Relaxed structures: Ca2Pt3PdAl4

One point defect at a time was put into Ca2Pt3PdAl4: Pd vacancy; Al-on-Pd antisite; Pt vacancy (4-fold site). The perfect cell has 40 atoms. Its lattice was held, and the atoms relaxed.

Ca2Pt3PdAl4 (P-4m2), relaxed in r2SCAN:
{"group": "P-4m2", "cell": {"a": 4.31, "c": 10.074}, "sites": [["Al", "1c", 0.5, 0.5, 0.5], ["Al", "1d", 0, 0, 0.5], ["Al", "2g", 0, 0.5, 0.8765], ["Ca", "2g", 0, 0.5, 0.2455], ["Pd", "1a", 0, 0, 0], ["Pt", "1b", 0.5, 0.5, 0], ["Pt", "2g", 0, 0.5, 0.6318]]}

Ca2Pt3PdAl4 (P-4m2), relaxed in PBEsol:
{"group": "P-4m2", "cell": {"a": 4.263, "c": 10.161}, "sites": [["Al", "1c", 0.5, 0.5, 0.5], ["Al", "1d", 0, 0, 0.5], ["Al", "2g", 0, 0.5, 0.875], ["Ca", "2g", 0, 0.5, 0.2457], ["Pd", "1a", 0, 0, 0], ["Pt", "1b", 0.5, 0.5, 0], ["Pt", "2g", 0, 0.5, 0.6328]]}

Ca2Pt3PdAl4 (P-4m2), relaxed in r2SCAN+D3(BJ):
{"group": "P-4m2", "cell": {"a": 4.28, "c": 10.045}, "sites": [["Al", "1c", 0.5, 0.5, 0.5], ["Al", "1d", 0, 0, 0.5], ["Al", "2g", 0, 0.5, 0.876], ["Ca", "2g", 0, 0.5, 0.2459], ["Pd", "1a", 0, 0, 0], ["Pt", "1b", 0.5, 0.5, 0], ["Pt", "2g", 0, 0.5, 0.6324]]}

A neutral Pd vacancy in Ca2Pt3PdAl4 (P-4m2), 40-atom cell, relaxed in r2SCAN:
{"group": "I-4m2", "cell": {"a": 8.621, "c": 20.149}, "sites": [["Al", "2c", 0, 0.5, 0.25], ["Al", "2d", 0, 0.5, 0.75], ["Al", "4e", 0, 0, 0.2543], ["Al", "8h", 0.2446, 0.2554, 0.25], ["Al", "8i", 0, 0.2333, 0.4475], ["Al", "8i", 0, 0.2475, 0.9352], ["Ca", "8i", 0, 0.2538, 0.6232], ["Ca", "8i", 0, 0.2556, 0.1213], ["Pd", "2a", 0, 0, 0], ["Pd", "4f", 0, 0.5, 0.5024], ["Pt", "8g", 0.2449, 0.2449, 0], ["Pt", "8i", 0, 0.2466, 0.8128], ["Pt", "8i", 0, 0.2508, 0.3219]]}

A neutral Pd vacancy in Ca2Pt3PdAl4 (P-4m2), 40-atom cell, relaxed in PBEsol:
{"group": "I-4m2", "cell": {"a": 8.526, "c": 20.323}, "sites": [["Al", "2c", 0, 0.5, 0.25], ["Al", "2d", 0, 0.5, 0.75], ["Al", "4e", 0, 0, 0.2448], ["Al", "8h", 0.2439, 0.2561, 0.75], ["Al", "8i", 0, 0.2277, 0.948], ["Al", "8i", 0, 0.2477, 0.4341], ["Ca", "8i", 0, 0.255, 0.1239], ["Ca", "8i", 0, 0.2565, 0.621], ["Pd", "2b", 0, 0, 0.5], ["Pd", "4f", 0, 0.5, 0.0018], ["Pt", "8g", 0.2436, 0.2436, 0.5], ["Pt", "8i", 0, 0.2456, 0.313], ["Pt", "8i", 0, 0.2516, 0.8231]]}

A neutral Pd vacancy in Ca2Pt3PdAl4 (P-4m2), 40-atom cell, relaxed in r2SCAN+D3(BJ):
{"group": "I-4m2", "cell": {"a": 8.561, "c": 20.091}, "sites": [["Al", "2c", 0, 0.5, 0.25], ["Al", "2d", 0, 0.5, 0.75], ["Al", "4e", 0, 0, 0.2452], ["Al", "8h", 0.2443, 0.2557, 0.75], ["Al", "8i", 0, 0.2305, 0.9479], ["Al", "8i", 0, 0.2477, 0.4348], ["Ca", "8i", 0, 0.2543, 0.1235], ["Ca", "8i", 0, 0.2558, 0.6213], ["Pd", "2b", 0, 0, 0.5], ["Pd", "4f", 0, 0.5, 0.0019], ["Pt", "8g", 0.2446, 0.2446, 0.5], ["Pt", "8i", 0, 0.2461, 0.3129], ["Pt", "8i", 0, 0.2511, 0.8226]]}

A neutral Al-on-Pd antisite in Ca2Pt3PdAl4 (P-4m2), 40-atom cell, relaxed in r2SCAN:
{"group": "I-4m2", "cell": {"a": 8.621, "c": 20.149}, "sites": [["Al", "2a", 0, 0, 0], ["Al", "2c", 0, 0.5, 0.25], ["Al", "2d", 0, 0.5, 0.75], ["Al", "4e", 0, 0, 0.2523], ["Al", "8h", 0.247, 0.253, 0.25], ["Al", "8i", 0, 0.2513, 0.4402], ["Al", "8i", 0, 0.2563, 0.933], ["Ca", "8i", 0, 0.2462, 0.623], ["Ca", "8i", 0, 0.2484, 0.1232], ["Pd", "2b", 0, 0, 0.5], ["Pd", "4f", 0, 0.5, 0.5018], ["Pt", "8g", 0.2444, 0.2444, 0], ["Pt", "8i", 0, 0.25, 0.8121], ["Pt", "8i", 0, 0.2526, 0.3176]]}

A neutral Al-on-Pd antisite in Ca2Pt3PdAl4 (P-4m2), 40-atom cell, relaxed in PBEsol:
{"group": "I-4m2", "cell": {"a": 8.526, "c": 20.323}, "sites": [["Al", "2a", 0, 0, 0], ["Al", "2c", 0, 0.5, 0.25], ["Al", "2d", 0, 0.5, 0.75], ["Al", "4e", 0, 0, 0.2523], ["Al", "8h", 0.2472, 0.2528, 0.25], ["Al", "8i", 0, 0.2507, 0.4393], ["Al", "8i", 0, 0.2573, 0.9325], ["Ca", "8i", 0, 0.246, 0.6232], ["Ca", "8i", 0, 0.2483, 0.1232], ["Pd", "2b", 0, 0, 0.5], ["Pd", "4f", 0, 0.5, 0.5012], ["Pt", "8g", 0.2444, 0.2444, 0], ["Pt", "8i", 0, 0.2497, 0.8129], ["Pt", "8i", 0, 0.2527, 0.3179]]}

A neutral Al-on-Pd antisite in Ca2Pt3PdAl4 (P-4m2), 40-atom cell, relaxed in r2SCAN+D3(BJ):
{"group": "I-4m2", "cell": {"a": 8.561, "c": 20.091}, "sites": [["Al", "2a", 0, 0, 0], ["Al", "2c", 0, 0.5, 0.25], ["Al", "2d", 0, 0.5, 0.75], ["Al", "4e", 0, 0, 0.2524], ["Al", "8h", 0.247, 0.253, 0.25], ["Al", "8i", 0, 0.2512, 0.4399], ["Al", "8i", 0, 0.256, 0.9328], ["Ca", "8i", 0, 0.2464, 0.6232], ["Ca", "8i", 0, 0.2482, 0.1233], ["Pd", "2b", 0, 0, 0.5], ["Pd", "4f", 0, 0.5, 0.5017], ["Pt", "8g", 0.2444, 0.2444, 0], ["Pt", "8i", 0, 0.25, 0.8124], ["Pt", "8i", 0, 0.2527, 0.3179]]}

A neutral Pt vacancy (4-fold site) in Ca2Pt3PdAl4 (P-4m2), 40-atom cell, relaxed in r2SCAN:
{"group": "I-4m2", "cell": {"a": 8.621, "c": 20.149}, "sites": [["Al", "2c", 0, 0.5, 0.25], ["Al", "2d", 0, 0.5, 0.75], ["Al", "4e", 0, 0, 0.2451], ["Al", "8h", 0.2439, 0.2561, 0.25], ["Al", "8i", 0, 0.2364, 0.052], ["Al", "8i", 0, 0.2467, 0.5651], ["Ca", "8i", 0, 0.2543, 0.8767], ["Ca", "8i", 0, 0.2553, 0.379], ["Pd", "8g", 0.2436, 0.2436, 0.5], ["Pt", "2b", 0, 0, 0.5], ["Pt", "4f", 0, 0.5, 0.5045], ["Pt", "8i", 0, 0.2459, 0.6876], ["Pt", "8i", 0, 0.2508, 0.1777]]}

A neutral Pt vacancy (4-fold site) in Ca2Pt3PdAl4 (P-4m2), 40-atom cell, relaxed in PBEsol:
{"group": "I-4m2", "cell": {"a": 8.526, "c": 20.323}, "sites": [["Al", "2c", 0, 0.5, 0.25], ["Al", "2d", 0, 0.5, 0.75], ["Al", "4e", 0, 0, 0.2442], ["Al", "8h", 0.2431, 0.2569, 0.25], ["Al", "8i", 0, 0.2288, 0.0509], ["Al", "8i", 0, 0.2469, 0.5662], ["Ca", "8i", 0, 0.2556, 0.8762], ["Ca", "8i", 0, 0.257, 0.3795], ["Pd", "8g", 0.2421, 0.2421, 0.5], ["Pt", "2b", 0, 0, 0.5], ["Pt", "4f", 0, 0.5, 0.504], ["Pt", "8i", 0, 0.2448, 0.6874], ["Pt", "8i", 0, 0.2516, 0.1763]]}

A neutral Pt vacancy (4-fold site) in Ca2Pt3PdAl4 (P-4m2), 40-atom cell, relaxed in r2SCAN+D3(BJ):
{"group": "I-4m2", "cell": {"a": 8.561, "c": 20.091}, "sites": [["Al", "2c", 0, 0.5, 0.25], ["Al", "2d", 0, 0.5, 0.75], ["Al", "4e", 0, 0, 0.2447], ["Al", "8h", 0.2434, 0.2566, 0.25], ["Al", "8i", 0, 0.2321, 0.0511], ["Al", "8i", 0, 0.2469, 0.5655], ["Ca", "8i", 0, 0.2549, 0.8764], ["Ca", "8i", 0, 0.2561, 0.3791], ["Pd", "8g", 0.2432, 0.2432, 0.5], ["Pt", "2b", 0, 0, 0.5], ["Pt", "4f", 0, 0.5, 0.5041], ["Pt", "8i", 0, 0.2453, 0.6875], ["Pt", "8i", 0, 0.2511, 0.1768]]}
